Relaxed structures from a DFT study of interstitial Cl in Ga2O3 (R-3c)

They can include metastable forms and reference structures, such as a clean host or a free molecule. Learned potentials proposed many of the starting structures, and made any amorphous part.

A periodic cell (ClGa76O114, charge +5), relaxed in r2SCAN:
191
Lattice="7.4783 10.0743 4.4812 12.4638 -1.4392 -4.4812 -4.9855 11.5135 -4.4812" pbc="T T T"
O 8.237 8.521 -7.835
O 5.739 10.215 -7.847
O 8.443 11.546 -7.846
Ga 7.486 10.084 -7.009
Ga 7.467 7.223 -6.429
Ga 4.974 11.45 -6.422
Ga 9.985 11.535 -6.429
O 9.258 4.476 -5.582
O 6.534 5.763 -5.6
O 11.518 5.801 -5.619
O 4.263 7.06 -5.585
O 9.236 7.123 -5.639
O 1.702 8.702 -5.599
O 6.729 8.776 -5.596
O 11.697 8.8 -5.603
O 3.98 10.036 -5.606
O 8.985 10.119 -5.596
O 1.722 11.356 -5.594
O 6.707 11.361 -5.602
O 11.717 11.406 -5.601
O 4.234 13.022 -5.562
O 9.227 13.123 -5.622
O 6.496 14.329 -5.567
O 11.538 14.424 -5.56
O 9.276 15.729 -5.567
Ga 7.484 15.827 -5.066
Ga 7.496 4.319 -4.775
Ga 5.001 8.629 -4.769
Ga -0.033 8.704 -4.798
Ga 9.971 8.705 -4.776
Ga 2.47 12.928 -4.769
Ga 7.5 12.87 -4.784
Ga 12.503 12.944 -4.766
Ga 10.036 17.329 -4.785
Ga 12.398 1.317 -4.298
Ga 9.905 5.879 -4.297
Ga 5.032 5.754 -4.188
Ga -2.505 10.112 -4.187
Ga 2.5 10.067 -4.188
Ga 7.473 10.061 -4.178
Ga 12.472 10.075 -4.187
Ga 12.484 18.708 -4.181
Ga 4.965 14.322 -4.125
Ga 10.045 14.408 -4.123
Cl 12.469 4.319 -3.82
O 8.215 14.383 -3.489
O 5.859 15.921 -3.49
O 8.374 17.193 -3.485
O 10.744 1.344 -3.368
O 8.289 3.004 -3.36
O 6.002 4.31 -3.361
O 3.263 5.591 -3.39
O 8.276 5.627 -3.366
O 5.76 7.321 -3.355
O 10.757 7.297 -3.367
O 3.478 8.63 -3.368
O 8.477 8.636 -3.366
O 13.421 8.596 -3.36
O -1.482 8.659 -3.39
O 0.762 9.911 -3.353
O 5.743 9.939 -3.358
O 10.732 9.947 -3.35
O 3.236 11.633 -3.362
O 13.227 11.641 -3.36
O -1.74 11.674 -3.36
O 8.245 11.672 -3.361
O 0.979 12.953 -3.362
O -1.756 14.307 -3.359
O 13.242 14.256 -3.359
O 15.72 15.966 -3.366
O 13.456 17.274 -3.357
O 10.703 18.574 -3.362
O 8.462 0.001 -3.349
O 0.743 7.169 -3.252
O 5.986 12.924 -3.325
O 10.963 12.959 -3.349
O 3.251 14.256 -3.349
O 10.749 15.991 -3.325
O 13.089 3.072 -3.231
O 11.079 4.404 -3.231
O 13.238 5.48 -3.233
Ga 2.571 7.18 -2.593
Ga -2.514 7.266 -2.59
Ga 5.015 2.88 -2.536
Ga 7.49 7.186 -2.531
Ga -0.005 11.534 -2.538
Ga 4.962 11.487 -2.53
Ga 9.99 11.529 -2.531
Ga 14.946 11.495 -2.534
Ga 2.501 15.815 -2.527
Ga 12.505 15.825 -2.53
Ga 9.956 20.155 -2.529
Ga 9.926 2.758 -2.408
Ga 15.089 2.894 -2.406
Ga 12.391 7.302 -2.407
Ga 7.48 15.833 -2.445
Ga 7.498 4.3 -1.95
Ga 5.02 8.638 -1.951
Ga 4.976 0.03 -1.943
Ga 2.568 4.262 -1.929
Ga 0.002 5.753 -1.889
Ga 14.938 8.635 -1.949
Ga 0.016 8.72 -1.929
Ga 9.928 8.682 -1.939
Ga 2.479 12.931 -1.945
Ga 7.449 12.891 -1.933
Ga 17.368 12.919 -1.929
Ga 12.497 12.952 -1.94
Ga 0.067 17.29 -1.938
Ga 4.953 17.329 -1.936
Ga 10.043 17.274 -1.935
O 4.051 7.153 -1.161
O 4.219 1.596 -1.118
O 1.471 2.898 -1.101
O 6.519 2.866 -1.12
O -0.81 4.191 -1.136
O 4.273 4.184 -1.121
O 9.25 4.16 -1.142
O 1.764 5.835 -1.139
O 6.771 5.873 -1.116
O 11.665 5.92 -1.085
O 16.726 5.883 -1.121
O 8.985 7.223 -1.122
O 13.942 7.186 -1.141
O 1.746 8.456 -1.102
O 6.734 8.497 -1.117
O 11.659 8.535 -1.079
O 16.664 8.476 -1.117
O 4.221 10.175 -1.12
O 9.198 10.25 -1.126
O 14.183 10.198 -1.118
O 1.501 11.491 -1.12
O 6.478 11.492 -1.105
O 11.47 11.544 -1.112
O 16.448 11.482 -1.121
O 4.209 12.787 -1.126
O 14.232 12.822 -1.118
O 9.182 12.89 -1.118
O 1.774 14.523 -1.112
O 6.707 14.509 -1.143
O 11.755 14.521 -1.124
O 4.084 15.831 -1.117
O 9.015 15.821 -1.143
O 1.79 17.139 -1.123
O 6.724 17.165 -1.143
O 4.225 18.869 -1.105
O 6.481 20.188 -1.125
Ga 2.487 1.451 -0.292
Ga 5.055 5.727 -0.294
Ga 9.899 5.782 -0.307
Ga 17.395 10.035 -0.296
Ga 2.49 10.062 -0.294
Ga 7.468 10.066 -0.29
Ga 12.459 10.112 -0.285
Ga 4.95 14.328 -0.317
Ga 10.052 14.39 -0.315
Ga 2.497 18.728 -0.286
Ga 7.483 15.831 0.084
Ga 2.639 7.196 0.18
Ga 4.985 2.877 0.297
Ga 7.477 7.21 0.302
Ga 4.963 11.479 0.294
Ga 9.966 11.514 0.292
Ga 14.96 11.517 0.299
Ga 2.502 15.842 0.295
Ga 12.422 7.249 0.357
O 5.746 4.447 1.133
O 3.44 5.75 1.113
O 8.485 5.736 1.118
O 5.74 7.055 1.115
O 3.235 8.733 1.114
O 8.234 8.77 1.122
O 13.216 8.771 1.133
O 5.959 10.066 1.126
O 10.953 10.094 1.121
O 3.229 11.363 1.121
O 8.233 11.385 1.112
O 13.225 11.391 1.122
O 5.709 13.092 1.09
O 10.702 13.098 1.128
O 3.505 14.412 1.128
O 10.699 7.066 1.156
O 8.336 14.483 1.23
O 5.889 15.763 1.231
Ga 4.98 8.635 1.95
Ga 7.432 12.893 1.89
Ga 9.962 8.669 1.951
Ga 7.47 10.048 2.529
O 6.669 11.628 3.321
O 6.492 8.634 3.364
O 9.199 9.97 3.362

A periodic cell (ClGa76O114, atomic moments summing to 0.9 μB), relaxed in r2SCAN:
191
Lattice="7.4783 10.0743 4.4812 12.4638 -1.4392 -4.4812 -4.9855 11.5135 -4.4812" pbc="T T T"
O 5.763 10.495 -7.981
O 8.221 8.507 -7.819
O 8.472 11.545 -7.838
Ga 7.468 10.137 -7.036
O 6.049 8.894 -6.47
Ga 7.477 7.201 -6.421
Ga 4.982 11.539 -6.375
Ga 9.961 11.509 -6.419
O 9.208 4.463 -5.6
O 6.486 5.732 -5.619
O 11.492 5.765 -5.616
O 4.233 7.044 -5.566
O 9.259 7.055 -5.627
O 1.739 8.771 -5.611
O 11.676 8.773 -5.627
O 3.962 10.126 -5.565
O 8.954 10.063 -5.595
O 1.714 11.398 -5.591
O 6.721 11.36 -5.57
O 11.699 11.385 -5.612
O 4.241 13.108 -5.578
O 9.209 13.076 -5.593
O 6.512 14.41 -5.569
O 11.486 14.371 -5.59
O 9.239 15.706 -5.587
O 7.06 8.316 -4.886
Ga 7.471 4.326 -4.778
Ga 12.454 4.348 -4.777
Ga 0.001 8.639 -4.79
Ga 5.025 8.64 -4.798
Ga 9.957 8.626 -4.755
Ga 12.474 12.941 -4.769
Ga 2.488 12.958 -4.778
Ga 7.481 12.953 -4.76
Ga 10.034 17.291 -4.787
Ga 12.555 1.51 -4.188
Ga 4.972 5.752 -4.171
Ga 9.954 5.76 -4.207
Ga -2.514 10.069 -4.18
Ga 2.493 10.073 -4.181
Ga 12.423 10.083 -4.231
Ga 4.994 14.389 -4.164
Ga 9.974 14.397 -4.174
Ga 7.517 10.071 -4.108
Ga 12.671 18.715 -3.781
O 13.461 17.042 -3.501
O 8.231 3.037 -3.353
O 5.957 4.307 -3.363
O 10.959 4.354 -3.357
O 3.226 5.614 -3.356
O 8.22 5.646 -3.369
O 13.226 5.621 -3.366
O 0.752 7.327 -3.378
O 10.705 7.311 -3.367
O -1.506 8.64 -3.381
O 3.469 8.634 -3.359
O 13.331 8.581 -3.444
O 0.75 9.947 -3.373
O 5.734 9.939 -3.365
O 10.727 9.955 -3.362
O -1.753 11.642 -3.362
O 3.242 11.646 -3.352
O 13.204 11.622 -3.371
O 0.975 12.949 -3.365
O 10.945 12.949 -3.354
O 13.231 14.21 -3.362
O -1.735 14.258 -3.353
O 3.251 14.257 -3.362
O 8.24 14.259 -3.351
O 15.741 15.949 -3.38
O 5.76 15.958 -3.358
O 10.74 15.964 -3.353
O 8.496 17.284 -3.366
O 8.445 0.105 -3.303
O 10.815 1.468 -3.307
O 13.253 3.047 -3.343
O 8.243 11.648 -3.335
O 5.972 12.942 -3.349
O 10.803 18.596 -3.327
O 5.657 7.234 -3.202
O 8.545 8.673 -3.208
Ga 7.463 7.209 -2.551
Ga -0.01 11.512 -2.559
Ga 4.97 2.884 -2.526
Ga 14.981 2.877 -2.517
Ga 9.963 2.959 -2.494
Ga 12.39 7.125 -2.544
Ga -2.486 7.214 -2.546
Ga 2.48 7.199 -2.546
Ga 4.982 11.501 -2.535
Ga 9.979 11.512 -2.515
Ga 14.94 11.54 -2.547
Ga 2.495 15.82 -2.543
Ga 7.504 15.838 -2.538
Ga 12.465 15.761 -2.519
Ga 9.984 20.187 -2.519
Ga 14.659 8.666 -2.119
Ga -0.015 8.646 -1.964
Ga 2.488 12.943 -1.953
Ga 17.455 13.007 -1.975
Ga 4.978 -0.001 -1.935
Ga 2.493 4.329 -1.947
Ga 7.462 4.323 -1.949
Ga 12.495 4.306 -1.928
Ga 4.974 8.6 -1.944
Ga 9.975 8.64 -1.889
Ga 7.475 12.946 -1.927
Ga 12.454 12.929 -1.945
Ga 0 17.233 -1.941
Ga 4.992 17.257 -1.944
Ga 9.988 17.273 -1.934
O 16.689 5.86 -1.206
O 1.718 8.501 -1.153
O 14.141 10.235 -1.154
O 1.761 17.097 -1.165
O 4.224 1.568 -1.115
O 1.537 2.896 -1.106
O 6.494 2.876 -1.124
O -0.752 4.218 -1.125
O 4.23 4.183 -1.127
O 9.209 4.198 -1.116
O 1.725 5.889 -1.125
O 6.738 5.867 -1.098
O 11.707 5.872 -1.118
O 3.98 7.189 -1.085
O 9.004 7.181 -1.088
O 13.949 7.185 -1.135
O 6.718 8.504 -1.106
O 11.713 8.502 -1.115
Cl 16.587 8.619 -1.071
O 4.235 10.19 -1.131
O 9.22 10.215 -1.073
O 1.492 11.5 -1.144
O 6.491 11.5 -1.107
O 11.468 11.513 -1.111
O 16.458 11.604 -1.114
O 4.225 12.807 -1.123
O 9.204 12.822 -1.106
O 14.192 12.822 -1.116
O 1.741 14.498 -1.12
O 6.726 14.52 -1.117
O 11.701 14.498 -1.115
O 4.019 15.812 -1.126
O 8.995 15.83 -1.122
O 6.73 17.139 -1.128
O 4.23 18.833 -1.122
O 6.488 20.153 -1.121
Ga 2.492 10.057 -0.378
Ga 2.499 1.432 -0.293
Ga 4.993 5.741 -0.304
Ga 9.981 5.749 -0.278
Ga 7.469 10.064 -0.272
Ga 12.437 10.084 -0.272
Ga 4.99 14.377 -0.307
Ga 9.963 14.386 -0.291
Ga 2.492 18.67 -0.328
Ga 17.573 10.431 -0.185
Ga 4.979 2.872 0.298
Ga 2.492 7.174 0.283
Ga 7.513 7.175 0.275
Ga 12.481 7.196 0.301
Ga 4.96 11.499 0.295
Ga 9.949 11.51 0.314
Ga 14.917 11.551 0.311
Ga 2.5 15.829 0.286
Ga 7.48 15.834 0.289
O 5.739 4.423 1.119
O 3.482 5.733 1.104
O 8.48 5.741 1.128
O 5.782 7.013 1.096
O 10.744 7.068 1.127
O 3.214 8.773 1.08
O 8.216 8.754 1.146
O 13.241 8.775 1.115
O 5.931 10.043 1.142
O 10.945 10.07 1.134
O 3.179 11.398 1.071
O 8.214 11.375 1.137
O 13.194 11.392 1.122
O 5.722 13.079 1.113
O 10.714 13.076 1.128
O 3.474 14.397 1.117
O 8.448 14.391 1.121
O 5.744 15.708 1.118
Ga 4.986 8.505 1.874
Ga 7.469 12.96 1.935
Ga 9.96 8.628 1.954
Ga 7.446 10.07 2.566
O 6.755 11.72 3.333
O 6.473 8.645 3.432
O 9.195 9.946 3.376

A periodic cell (ClGa76O114, charge +2, atomic moments summing to 0.9 μB), relaxed in r2SCAN:
191
Lattice="7.4783 10.0743 4.4812 12.4638 -1.4392 -4.4812 -4.9855 11.5135 -4.4812" pbc="T T T"
O 8.224 8.483 -7.806
O 5.753 10.201 -7.838
O 8.476 11.512 -7.828
Ga 7.484 10.069 -7.009
Ga 7.48 7.188 -6.417
Ga 5.025 11.531 -6.432
Ga 9.958 11.556 -6.421
O 9.212 4.442 -5.599
O 11.474 5.732 -5.585
O 6.496 5.756 -5.604
O 4.239 7.072 -5.596
O 9.212 7.056 -5.597
O 11.722 8.745 -5.574
O 1.755 8.768 -5.574
O 6.738 8.769 -5.593
O 4.038 10.091 -5.582
O 9.031 10.073 -5.625
O 1.785 11.411 -5.578
O 6.747 11.385 -5.601
O 11.69 11.386 -5.573
O 4.266 13.093 -5.601
O 9.208 13.096 -5.588
O 6.502 14.404 -5.593
O 11.482 14.392 -5.615
O 9.217 15.701 -5.609
Ga 0.011 11.51 -5
Ga 7.473 4.321 -4.775
Ga 12.466 4.305 -4.775
Ga 0.016 8.555 -4.768
Ga 5.008 8.627 -4.769
Ga 9.96 8.621 -4.777
Ga 2.56 13.002 -4.791
Ga 7.477 12.965 -4.771
Ga 12.46 12.971 -4.779
Ga 9.996 17.26 -4.783
Ga 12.452 1.445 -4.178
Ga 9.964 5.744 -4.181
Ga 4.993 5.764 -4.185
Ga 2.553 10.079 -4.158
Ga 7.474 10.079 -4.19
Ga 5.003 14.411 -4.182
Ga 9.968 14.402 -4.192
Ga 12.484 18.7 -4.194
Ga -2.525 10.021 -4.115
Ga 12.466 10.074 -4.147
O 0.737 10.08 -3.462
O 0.888 12.869 -3.461
O 10.735 1.316 -3.351
O 8.257 3.027 -3.363
O 13.218 3.006 -3.362
O 5.968 4.333 -3.355
O 10.956 4.321 -3.35
O 3.251 5.643 -3.364
O 8.233 5.63 -3.358
O 13.221 5.611 -3.391
O 0.752 7.348 -3.354
O 5.744 7.333 -3.36
O 10.717 7.323 -3.381
O 3.483 8.639 -3.351
O 8.459 8.64 -3.368
O 13.443 8.638 -3.357
O 5.746 9.947 -3.363
O -1.621 11.608 -3.436
O 8.224 11.647 -3.37
O 5.968 12.965 -3.359
O 10.958 12.966 -3.378
O 3.237 14.255 -3.363
O 8.236 14.261 -3.356
O 13.222 14.267 -3.381
O 5.75 15.983 -3.361
O 10.735 15.953 -3.364
O 15.714 15.951 -3.363
O 8.477 17.241 -3.369
O 13.457 17.261 -3.364
O 8.481 0.014 -3.345
O -1.501 8.61 -3.307
O 10.735 9.955 -3.344
O 13.218 11.625 -3.33
O 3.261 11.668 -3.341
O -1.759 14.259 -3.337
O 10.779 18.546 -3.346
Ga 12.46 7.164 -2.596
Ga 9.946 11.542 -2.58
Ga 14.998 11.52 -2.579
Ga 4.975 2.885 -2.513
Ga 9.981 2.893 -2.529
Ga 14.95 2.892 -2.532
Ga -2.508 7.173 -2.517
Ga 2.499 7.204 -2.534
Ga 7.472 7.19 -2.539
Ga 5.007 11.514 -2.531
Ga 2.493 15.836 -2.537
Ga 7.491 15.825 -2.531
Ga 12.465 15.846 -2.538
Ga 10.079 20.129 -2.475
Ga 0.005 11.517 -2.337
Ga 2.488 4.329 -1.957
Ga 7.47 4.32 -1.951
Ga 9.923 8.631 -1.968
Ga 15.003 8.572 -1.972
Ga 12.486 13.021 -1.966
Ga -0.002 17.263 -1.955
Ga 4.986 17.253 -1.952
Ga 9.986 17.273 -1.954
Ga 12.468 4.312 -1.95
Ga -0.032 8.592 -1.92
Ga 4.995 8.64 -1.941
Ga 2.541 12.95 -1.938
Ga 7.462 12.967 -1.948
Ga 17.453 12.957 -1.943
O 13.988 7.126 -1.21
O 1.721 8.539 -1.152
O 11.701 8.479 -1.206
O 14.286 10.193 -1.189
O 11.435 11.578 -1.173
O 14.233 12.846 -1.182
O 4.195 1.594 -1.068
O 1.494 2.895 -1.128
O 6.491 2.878 -1.115
O -0.762 4.187 -1.116
O 4.222 4.191 -1.118
O 9.205 4.189 -1.108
O 1.735 5.899 -1.132
O 6.721 5.889 -1.12
O 11.693 5.884 -1.13
O 16.703 5.878 -1.135
O 3.998 7.205 -1.124
O 8.988 7.2 -1.119
O 6.728 8.506 -1.124
O 16.704 8.493 -1.116
O 4.237 10.207 -1.133
O 9.212 10.22 -1.129
O 1.529 11.535 -1.1
O 6.502 11.514 -1.126
O 16.485 11.506 -1.122
O 4.251 12.826 -1.117
O 9.207 12.864 -1.136
O 1.718 14.488 -1.147
O 6.723 14.529 -1.119
O 11.71 14.541 -1.123
O 3.998 15.818 -1.133
O 8.989 15.855 -1.112
O 1.735 17.121 -1.127
O 6.714 17.122 -1.122
O 4.219 18.805 -1.099
O 6.459 20.09 -1.007
Ga 12.497 10.125 -0.934
Ga 2.411 1.453 -0.315
Ga 4.984 5.769 -0.306
Ga 9.956 5.76 -0.295
Ga 2.515 10.071 -0.301
Ga 7.472 10.071 -0.292
Ga 17.462 10.059 -0.287
Ga 4.992 14.395 -0.292
Ga 9.978 14.436 -0.294
Ga 2.472 18.688 -0.288
Ga 12.486 7.106 0.23
Ga 9.866 11.62 0.248
Ga 4.951 2.923 0.311
Ga 2.498 7.182 0.286
Ga 7.471 7.193 0.286
Ga 4.999 11.513 0.292
Ga 15.042 11.532 0.272
Ga 2.5 15.833 0.286
Ga 7.472 15.82 0.303
O 13.569 8.544 0.917
O 13.27 11.65 0.889
O 5.747 4.446 1.12
O 3.476 5.749 1.108
O 8.47 5.766 1.12
O 5.74 7.053 1.11
O 10.755 7.129 1.129
O 3.259 8.756 1.094
O 8.196 8.759 1.133
O 5.953 10.066 1.122
O 3.262 11.373 1.098
O 8.163 11.408 1.112
O 5.729 13.089 1.125
O 10.721 13.111 1.119
O 3.482 14.398 1.099
O 8.455 14.401 1.122
O 5.742 15.699 1.123
Cl 12.205 9.691 1.26
O 10.553 10.299 1.384
Ga 4.998 8.615 1.938
Ga 9.862 8.606 2.041
Ga 7.455 12.972 1.952
Ga 7.443 10.083 2.541
O 6.494 8.62 3.364
O 6.719 11.649 3.377
O 9.129 9.905 3.472

A periodic cell (ClGa76O114, charge +4, atomic moments summing to 0.9 μB), relaxed in r2SCAN:
191
Lattice="7.4783 10.0743 4.4812 12.4638 -1.4392 -4.4812 -4.9855 11.5135 -4.4812" pbc="T T T"
O 8.237 8.514 -7.835
O 5.74 10.202 -7.844
O 8.45 11.53 -7.846
Ga 7.487 10.077 -7.012
Ga 7.468 7.213 -6.427
Ga 4.979 11.457 -6.43
Ga 9.985 11.521 -6.428
O 9.216 4.471 -5.623
O 6.519 5.759 -5.6
O 11.496 5.806 -5.612
O 4.257 7.059 -5.588
O 9.229 7.109 -5.628
O 1.7 8.703 -5.6
O 6.729 8.768 -5.596
O 11.699 8.793 -5.594
O 3.984 10.039 -5.606
O 8.988 10.105 -5.592
O 1.726 11.354 -5.591
O 6.71 11.354 -5.601
O 11.719 11.398 -5.598
O 4.234 13.029 -5.568
O 9.24 13.101 -5.587
O 6.509 14.332 -5.574
O 11.526 14.414 -5.567
O 9.259 15.734 -5.575
Ga 7.48 15.825 -4.968
Ga 7.486 4.315 -4.776
Ga 5 8.627 -4.77
Ga -0.029 8.681 -4.777
Ga 9.968 8.682 -4.769
Ga 2.472 12.926 -4.768
Ga 7.496 12.867 -4.788
Ga 12.499 12.942 -4.766
Ga 10.035 17.321 -4.789
Ga 12.413 1.346 -4.29
Ga 9.926 5.838 -4.286
Ga 5.018 5.753 -4.185
Ga -2.502 10.1 -4.187
Ga 2.501 10.067 -4.185
Ga 7.475 10.059 -4.178
Ga 12.471 10.078 -4.188
Ga 12.48 18.705 -4.181
Ga 4.958 14.326 -4.137
Ga 10.044 14.396 -4.137
O 8.216 14.395 -3.476
O 5.871 15.909 -3.474
O 8.355 17.181 -3.473
O 8.458 -0.006 -3.35
O 10.741 1.318 -3.355
O 13.313 2.89 -3.397
O 8.247 2.993 -3.356
O 5.986 4.309 -3.359
O 10.796 4.26 -3.416
O 3.26 5.598 -3.383
O 8.261 5.622 -3.365
O 13.298 5.792 -3.387
O 5.755 7.32 -3.354
O 10.739 7.302 -3.355
O 3.485 8.63 -3.376
O 8.469 8.633 -3.361
O 13.434 8.629 -3.353
O -1.492 8.654 -3.381
O 0.759 9.916 -3.362
O 5.745 9.937 -3.357
O 3.245 11.632 -3.361
O 13.225 11.644 -3.36
O -1.737 11.659 -3.358
O 8.242 11.67 -3.357
O 0.983 12.946 -3.36
O -1.734 14.277 -3.355
O 13.234 14.259 -3.36
O 15.715 15.969 -3.376
O 13.453 17.272 -3.358
O 10.702 18.566 -3.356
O 10.733 9.944 -3.349
O 5.988 12.93 -3.329
O 10.965 12.954 -3.342
O 3.249 14.249 -3.342
O 10.738 15.985 -3.33
Cl 12.463 4.314 -3.162
O 0.735 7.198 -3.239
Ga 2.558 7.189 -2.58
Ga -2.517 7.251 -2.581
Ga 5.007 2.872 -2.537
Ga 7.486 7.183 -2.533
Ga -0.002 11.526 -2.536
Ga 4.972 11.488 -2.528
Ga 9.987 11.522 -2.528
Ga 14.945 11.497 -2.535
Ga 2.502 15.814 -2.525
Ga 12.494 15.828 -2.527
Ga 9.959 20.15 -2.526
Ga 9.908 2.774 -2.437
Ga 15.073 2.871 -2.436
Ga 12.414 7.296 -2.438
Ga 7.479 15.828 -2.378
Ga 4.977 0.012 -1.937
Ga 2.556 4.262 -1.929
Ga 7.486 4.3 -1.948
Ga 5.011 8.635 -1.947
Ga 14.945 8.637 -1.947
Ga 0.016 8.712 -1.926
Ga 9.938 8.666 -1.943
Ga 2.486 12.933 -1.94
Ga 7.452 12.897 -1.932
Ga 17.372 12.922 -1.927
Ga 12.488 12.952 -1.939
Ga 0.052 17.28 -1.946
Ga 4.958 17.319 -1.935
Ga 10.033 17.27 -1.932
Ga 0 5.751 -1.678
O 4.224 1.581 -1.121
O 1.49 2.862 -1.14
O 6.512 2.861 -1.117
O -0.805 4.16 -1.136
O 4.264 4.179 -1.115
O 9.226 4.154 -1.107
O 1.779 5.848 -1.133
O 6.757 5.871 -1.112
O 11.66 5.899 -1.095
O 16.725 5.882 -1.122
O 4.041 7.161 -1.148
O 8.98 7.217 -1.121
O 13.95 7.205 -1.1
O 1.764 8.491 -1.145
O 6.729 8.495 -1.116
O 11.67 8.524 -1.085
O 16.671 8.481 -1.112
O 4.227 10.185 -1.119
O 9.202 10.237 -1.126
O 14.185 10.199 -1.115
O 1.507 11.496 -1.122
O 6.483 11.493 -1.108
O 11.47 11.536 -1.111
O 16.45 11.485 -1.114
O 4.218 12.794 -1.125
O 14.221 12.818 -1.121
O 9.186 12.883 -1.121
O 1.77 14.522 -1.11
O 6.718 14.501 -1.111
O 11.74 14.521 -1.125
O 4.079 15.826 -1.118
O 9.011 15.831 -1.111
O 1.78 17.135 -1.125
O 6.712 17.151 -1.11
O 4.225 18.861 -1.109
O 6.483 20.168 -1.124
Ga 2.489 1.442 -0.294
Ga 5.034 5.733 -0.289
Ga 9.9 5.781 -0.309
Ga 17.412 10.041 -0.289
Ga 2.495 10.065 -0.294
Ga 7.468 10.063 -0.293
Ga 12.457 10.104 -0.284
Ga 4.957 14.335 -0.298
Ga 10.034 14.39 -0.299
Ga 2.496 18.723 -0.289
Ga 2.595 7.191 0.197
Ga 7.482 15.828 0.175
Ga 4.992 2.869 0.294
Ga 7.474 7.202 0.301
Ga 12.431 7.25 0.344
Ga 4.969 11.486 0.295
Ga 9.967 11.508 0.295
Ga 14.951 11.506 0.295
Ga 2.498 15.84 0.298
O 5.748 4.44 1.132
O 8.487 5.734 1.123
O 3.457 5.753 1.124
O 5.743 7.056 1.119
O 3.243 8.745 1.115
O 8.232 8.763 1.121
O 13.215 8.77 1.142
O 5.962 10.066 1.125
O 10.95 10.081 1.121
O 3.238 11.371 1.123
O 8.231 11.375 1.104
O 13.219 11.38 1.123
O 5.714 13.085 1.098
O 10.709 13.091 1.12
O 3.496 14.403 1.121
O 10.705 7.057 1.151
O 8.365 14.47 1.241
O 5.868 15.742 1.248
Ga 4.982 8.635 1.947
Ga 7.443 12.895 1.898
Ga 9.96 8.657 1.951
Ga 7.474 10.05 2.53
O 6.681 11.624 3.332
O 6.494 8.633 3.364
O 9.205 9.956 3.361

A periodic cell (ClGa32O48, charge -1), relaxed in r2SCAN:
81
Lattice="-4.9855 -8.6352 0 -9.971 0 0 -4.9855 -2.8784 -8.9624" pbc="T T T"
Ga -12.444 -4.367 -8.65
Ga -7.433 -4.33 -8.696
Ga -9.996 -8.665 -8.649
Ga -14.989 -8.71 -8.526
O -13.931 -10.124 -7.905
O -9.045 -10.116 -7.888
O -9.181 -4.479 -7.863
O -11.711 -8.754 -7.832
O -9.207 -7.107 -7.828
O -11.453 -5.796 -7.817
O -6.511 -5.812 -7.81
O -11.718 -2.813 -7.773
O -6.799 -2.718 -7.761
O -16.744 -8.86 -7.742
O -14.192 -7.131 -7.739
O -14.113 -4.58 -7.73
Ga -5.021 -2.946 -7.174
Ga -9.937 -2.91 -7.09
Ga -7.481 -7.271 -6.982
Ga -12.441 -7.215 -6.97
Ga -12.459 -10.074 -6.41
Ga -14.955 -5.783 -6.355
Ga -9.953 -5.78 -6.426
Ga -17.399 -10.204 -6.169
O -15.467 -10.08 -5.805
O -13.698 -2.99 -5.789
O -10.78 -10.18 -5.565
O -13.163 -8.486 -5.586
O -15.937 -7.217 -5.552
O -10.933 -7.173 -5.553
O -8.239 -5.955 -5.595
O -5.829 -4.258 -5.587
O -10.717 -4.208 -5.626
O -8.437 -2.928 -5.624
O -8.237 -8.568 -5.527
O -13.201 -5.899 -5.529
Ga -10.01 -8.647 -4.753
Ga -7.518 -4.377 -4.752
Ga -12.521 -4.259 -4.823
Ga -14.881 -8.596 -4.746
Ga -9.942 -2.811 -4.384
Ga -5.057 -2.912 -4.278
O -12.04 -2.458 -4.33
Ga -7.477 -7.208 -4.152
Ga -12.434 -7.136 -4.125
O -6.701 -5.646 -3.35
O -8.958 -4.381 -3.395
O -4.368 -1.326 -3.362
O -9.135 -1.24 -3.42
O -11.495 -8.594 -3.322
O -6.459 -8.622 -3.31
O -14.174 -7.29 -3.323
O -9.205 -7.347 -3.319
O -11.68 -5.533 -3.286
O -3.972 -4.275 -3.345
O -6.738 -3.016 -3.344
Ga -2.617 -1.421 -2.76
Ga -4.983 -5.734 -2.527
Ga -7.464 -1.439 -2.522
Ga -9.936 -5.787 -2.442
Cl -10.855 -2.863 -2.327
Ga -7.471 -4.336 -1.952
Ga -9.993 -8.658 -1.917
Ga -14.945 -8.621 -1.873
Ga -12.482 -4.445 -1.781
O -8.204 -8.827 -1.176
O -13.18 -8.801 -1.093
O -10.742 -7.166 -1.059
O -5.764 -7.033 -1.126
O -13.469 -5.832 -1.076
O -8.426 -5.778 -1.125
O -5.722 -4.452 -1.127
O -8.214 -2.798 -1.074
O -3.248 -2.782 -1.131
O -5.961 -1.477 -1.093
O -10.745 -4.703 -0.851
O -10.728 -1.146 -0.612
Ga -7.479 -7.226 -0.316
Ga -4.967 -2.907 -0.289
Ga -12.473 -7.251 -0.177
Ga -9.929 -2.924 -0.152
